Relaxed structures: TaMo2

In TaMo2, every Mo atom was replaced by W or Re. Each began in the structure of TaMo2, and the atoms and the lattice relaxed within its symmetry.

TaMo2 (P-3m1), relaxed in AM05 (VASP):
{"group": "P-3m1", "cell": {"a": 4.458, "c": 2.773}, "sites": [["Mo", "2d", "1/3", "2/3", 0.6585], ["Ta", "1a", 0, 0, 0]]}

TaRe2 (P-3m1), relaxed in AM05 (VASP):
{"group": "P-3m1", "cell": {"a": 4.403, "c": 2.749}, "sites": [["Re", "2d", "1/3", "2/3", 0.6736], ["Ta", "1a", 0, 0, 0]]}

TaRe2 (P-3m1), relaxed in r2SCAN (our DFT code):
{"group": "P-3m1", "cell": {"a": 4.434, "c": 2.764}, "sites": [["Re", "2d", "1/3", "2/3", 0.6705], ["Ta", "1a", 0, 0, 0]]}

TaRe2 (P-3m1), relaxed in PBE (SIESTA):
{"group": "P-3m1", "cell": {"a": 4.46, "c": 2.783}, "sites": [["Re", "2d", "1/3", "2/3", 0.673], ["Ta", "1a", 0, 0, 0]]}
